Relaxed structures: Ta3AsP2

Films of Ta3AsP2 with (11-20) faces were cut to different thicknesses. Each has the bulk's composition, and bare surfaces. The in-plane lattice was held at the bulk's, and all atoms relaxed.

The (11-20) surface of Ta3AsP2 (P-6m2), 5.0 Å film, relaxed in r2SCAN:
18
Lattice="10.0896 0 0 0 5.7931 0 0 0 16.3114" pbc="T T F"
As 5.045 2.833 6.088
P 1.632 2.862 6.26
P 8.457 2.862 6.26
Ta 3.309 4.618 6.844
Ta 6.781 4.618 6.844
Ta 0 4.659 6.847
P 1.664 0.19 8.156
P 8.426 0.19 8.156
As 5.045 0.26 8.156
Ta 0 2.142 8.156
Ta 3.217 2.226 8.156
Ta 6.873 2.226 8.156
Ta 3.309 4.618 9.468
Ta 6.781 4.618 9.468
Ta 0 4.659 9.465
P 1.632 2.862 10.051
P 8.457 2.862 10.051
As 5.045 2.833 10.223

The (11-20) surface of Ta3AsP2 (P-6m2), 5.0 Å film, relaxed in PBEsol:
18
Lattice="10.0951 0 0 0 5.7334 0 0 0 16.3114" pbc="T T F"
As 5.048 2.768 6.121
P 1.63 2.834 6.286
P 8.465 2.834 6.286
Ta 0 4.637 6.849
Ta 3.316 4.581 6.847
Ta 6.779 4.581 6.847
P 1.673 0.187 8.156
P 8.422 0.187 8.156
As 5.048 0.261 8.156
Ta 0 2.128 8.156
Ta 3.218 2.184 8.156
Ta 6.878 2.184 8.156
Ta 0 4.637 9.462
Ta 3.316 4.581 9.464
Ta 6.779 4.581 9.464
P 1.63 2.834 10.026
P 8.465 2.834 10.026
As 5.048 2.768 10.19

The (11-20) surface of Ta3AsP2 (P-6m2), 6.6 Å film, relaxed in r2SCAN:
24
Lattice="10.0896 0 0 0 5.7931 0 0 0 17.9671" pbc="T T F"
As 5.045 2.857 6.11
P 1.649 2.907 6.276
P 8.44 2.907 6.276
Ta 3.309 4.594 6.919
Ta 6.781 4.594 6.919
Ta 0 4.621 6.953
Ta 0 2.021 8.1
Ta 3.275 2.042 8.08
Ta 6.814 2.042 8.08
P 1.67 0.12 8.167
As 5.045 0.139 8.182
P 8.42 0.12 8.167
P 1.67 3.017 9.8
As 5.045 3.035 9.785
P 8.42 3.017 9.8
Ta 0 4.918 9.867
Ta 3.275 4.939 9.887
Ta 6.814 4.939 9.887
Ta 0 1.724 11.014
Ta 3.309 1.697 11.048
Ta 6.781 1.697 11.048
P 1.649 0.011 11.691
P 8.44 0.011 11.691
As 5.045 5.753 11.857

The (11-20) surface of Ta3AsP2 (P-6m2), 6.6 Å film, relaxed in PBEsol:
24
Lattice="10.0951 0 0 0 5.7334 0 0 0 17.9671" pbc="T T F"
As 5.048 2.816 6.158
P 1.646 2.875 6.326
P 8.449 2.875 6.326
Ta 0 4.605 6.93
Ta 3.307 4.57 6.905
Ta 6.788 4.57 6.905
Ta 0 1.996 8.108
Ta 3.277 2.014 8.084
Ta 6.818 2.014 8.084
P 1.669 0.105 8.19
As 5.048 0.123 8.201
P 8.426 0.105 8.19
P 1.669 2.972 9.777
As 5.048 2.99 9.766
P 8.426 2.972 9.777
Ta 0 4.863 9.859
Ta 3.277 4.88 9.883
Ta 6.818 4.88 9.883
Ta 0 1.738 11.038
Ta 3.307 1.703 11.062
Ta 6.788 1.703 11.062
P 1.646 0.008 11.641
P 8.449 0.008 11.641
As 5.048 5.683 11.809

The (11-20) surface of Ta3AsP2 (P-6m2), 8.3 Å film, relaxed in r2SCAN:
30
Lattice="10.0896 0 0 0 5.7931 0 0 0 19.6228" pbc="T T F"
As 5.045 2.805 6.083
P 1.628 2.845 6.279
P 8.462 2.845 6.279
Ta 3.291 4.531 6.869
Ta 6.798 4.531 6.869
Ta 0 4.616 6.875
P 1.664 0.128 8.126
As 5.045 0.133 8.107
P 8.426 0.128 8.126
Ta 0 2.04 8.125
Ta 3.276 2.071 8.112
Ta 6.814 2.071 8.112
P 1.656 2.96 9.811
As 5.045 2.969 9.811
P 8.433 2.96 9.811
Ta 0 4.91 9.811
Ta 3.28 4.911 9.811
Ta 6.809 4.911 9.811
P 1.664 0.128 11.497
As 5.045 0.133 11.516
P 8.426 0.128 11.497
Ta 0 2.04 11.498
Ta 3.276 2.071 11.511
Ta 6.814 2.071 11.511
Ta 0 4.616 12.748
Ta 3.291 4.531 12.754
Ta 6.798 4.531 12.754
P 1.628 2.845 13.343
P 8.462 2.845 13.343
As 5.045 2.805 13.54

The (11-20) surface of Ta3AsP2 (P-6m2), 8.3 Å film, relaxed in PBEsol:
30
Lattice="10.0951 0 0 0 5.7334 0 0 0 19.6228" pbc="T T F"
As 5.048 2.77 6.175
P 1.616 2.822 6.374
P 8.479 2.822 6.374
Ta 3.281 4.535 6.846
Ta 6.814 4.535 6.846
Ta 0 4.625 6.848
As 5.048 0.108 8.129
Ta 3.28 2.033 8.129
Ta 6.815 2.033 8.129
P 1.666 0.108 8.16
P 8.429 0.108 8.16
Ta 0 1.997 8.153
P 1.657 2.917 9.811
As 5.048 2.922 9.811
P 8.438 2.917 9.811
Ta 0 4.842 9.811
Ta 3.28 4.838 9.811
Ta 6.815 4.838 9.811
P 1.666 0.108 11.463
As 5.048 0.108 11.494
P 8.429 0.108 11.463
Ta 0 1.997 11.47
Ta 3.28 2.033 11.494
Ta 6.815 2.033 11.494
Ta 3.281 4.535 12.777
Ta 6.814 4.535 12.777
Ta 0 4.625 12.775
P 1.616 2.822 13.249
P 8.479 2.822 13.249
As 5.048 2.77 13.448

The (11-20) surface of Ta3AsP2 (P-6m2), 9.9 Å film, relaxed in r2SCAN:
36
Lattice="10.0896 0 0 0 5.7931 0 0 0 21.2785" pbc="T T F"
As 5.045 2.793 6.091
P 1.629 2.833 6.284
P 8.46 2.833 6.284
Ta 3.295 4.529 6.852
Ta 6.795 4.529 6.852
Ta 0 4.603 6.864
P 1.665 0.111 8.118
As 5.045 0.124 8.095
P 8.424 0.111 8.118
Ta 0 2.028 8.127
Ta 3.275 2.053 8.105
Ta 6.815 2.053 8.105
P 1.656 2.956 9.825
As 5.045 2.958 9.809
P 8.434 2.956 9.825
Ta 0 4.887 9.805
Ta 3.284 4.889 9.802
Ta 6.805 4.889 9.802
P 1.656 0.06 11.453
As 5.045 0.062 11.47
P 8.434 0.06 11.453
Ta 0 1.99 11.474
Ta 3.284 1.993 11.477
Ta 6.805 1.993 11.477
P 1.665 3.008 13.16
As 5.045 3.02 13.184
P 8.424 3.008 13.16
Ta 0 4.925 13.152
Ta 3.275 4.949 13.174
Ta 6.815 4.949 13.174
Ta 3.295 1.633 14.426
Ta 6.795 1.633 14.426
Ta 0 1.707 14.415
P 1.629 5.73 14.994
P 8.46 5.73 14.994
As 5.045 5.689 15.187

The (11-20) surface of Ta3AsP2 (P-6m2), 9.9 Å film, relaxed in PBEsol:
36
Lattice="10.0951 0 0 0 5.7334 0 0 0 21.2785" pbc="T T F"
As 5.048 2.782 6.209
P 1.609 2.813 6.399
P 8.486 2.813 6.399
Ta 3.267 4.543 6.816
Ta 6.828 4.543 6.816
Ta 0 4.629 6.816
As 5.048 0.09 8.115
Ta 3.28 2.015 8.13
Ta 6.815 2.015 8.13
P 1.663 0.091 8.164
P 8.432 0.091 8.164
Ta 0 1.98 8.169
P 1.657 2.911 9.83
As 5.048 2.912 9.816
P 8.439 2.911 9.83
Ta 0 4.82 9.816
Ta 3.284 4.821 9.808
Ta 6.812 4.821 9.808
P 1.657 0.045 11.448
P 8.439 0.045 11.448
As 5.048 0.045 11.463
Ta 0 1.954 11.462
Ta 3.284 1.954 11.471
Ta 6.812 1.954 11.471
P 1.663 2.957 13.114
P 8.432 2.957 13.114
Ta 0 4.847 13.11
Ta 3.28 4.882 13.148
Ta 6.815 4.882 13.148
As 5.048 2.957 13.164
Ta 3.267 1.676 14.462
Ta 6.828 1.676 14.462
Ta 0 1.762 14.463
P 1.609 5.68 14.88
P 8.486 5.68 14.88
As 5.048 5.649 15.069
